Relaxed structures: NiCo2S4

In NiCo2S4, one Ni atom in 4 was replaced by Pd or In. All runs used one cell of 28 atoms, in which the atoms and the lattice relaxed.

NiCo2S4 (I41/amd), relaxed in r2SCAN (VASP):
{"group": "I4_1/amd", "origin": 2, "cell": {"a": 6.572, "c": 9.298}, "sites": [["Co", "8c", 0, 0, 0], ["Ni", "4b", 0, 0.25, 0.375], ["S", "16h", 0, 0.0179, 0.759]]}

Pd substituting for Ni in NiCo2S4 (I41/amd), 1 in 4, relaxed in r2SCAN (VASP):
{"group": "P-4m2", "cell": {"a": 6.612, "c": 9.367}, "sites": [["Co", "4j", 0, 0.2466, 0.8729], ["Co", "4k", 0.2484, 0.5, 0.6218], ["Ni", "1d", 0, 0, 0.5], ["Ni", "2g", 0, 0.5, 0.2488], ["Pd", "1b", 0.5, 0.5, 0], ["S", "4j", 0, 0.2326, 0.1145], ["S", "4j", 0, 0.2671, 0.6319], ["S", "4k", 0.2192, 0.5, 0.8571], ["S", "4k", 0.2687, 0.5, 0.3829]]}

Pd substituting for Ni in NiCo2S4 (I41/amd), 1 in 4, relaxed in PBEsol (VASP):
{"group": "P-4m2", "cell": {"a": 6.539, "c": 9.277}, "sites": [["Co", "4j", 0, 0.2453, 0.873], ["Co", "4k", 0.2485, 0.5, 0.6213], ["Ni", "1d", 0, 0, 0.5], ["Ni", "2g", 0, 0.5, 0.2487], ["Pd", "1b", 0.5, 0.5, 0], ["S", "4j", 0, 0.233, 0.1138], ["S", "4j", 0, 0.2672, 0.6323], ["S", "4k", 0.2191, 0.5, 0.8567], ["S", "4k", 0.2688, 0.5, 0.3829]]}

In substituting for Ni in NiCo2S4 (I41/amd), 1 in 4, relaxed in r2SCAN (VASP):
{"group": "P-4m2", "cell": {"a": 6.676, "c": 9.458}, "sites": [["Co", "4j", 0, 0.2434, 0.8702], ["Co", "4k", 0.2478, 0.5, 0.6163], ["In", "1b", 0.5, 0.5, 0], ["Ni", "1d", 0, 0, 0.5], ["Ni", "2g", 0, 0.5, 0.2489], ["S", "4j", 0, 0.23, 0.1138], ["S", "4j", 0, 0.2669, 0.6275], ["S", "4k", 0.2098, 0.5, 0.8482], ["S", "4k", 0.2681, 0.5, 0.3826]]}

In substituting for Ni in NiCo2S4 (I41/amd), 1 in 4, relaxed in PBEsol (VASP):
{"group": "P-4m2", "cell": {"a": 6.604, "c": 9.362}, "sites": [["Co", "4j", 0, 0.2428, 0.8697], ["Co", "4k", 0.2486, 0.5, 0.6147], ["In", "1b", 0.5, 0.5, 0], ["Ni", "1d", 0, 0, 0.5], ["Ni", "2g", 0, 0.5, 0.2471], ["S", "4j", 0, 0.2291, 0.1126], ["S", "4j", 0, 0.2674, 0.6275], ["S", "4k", 0.2074, 0.5, 0.8458], ["S", "4k", 0.268, 0.5, 0.3812]]}
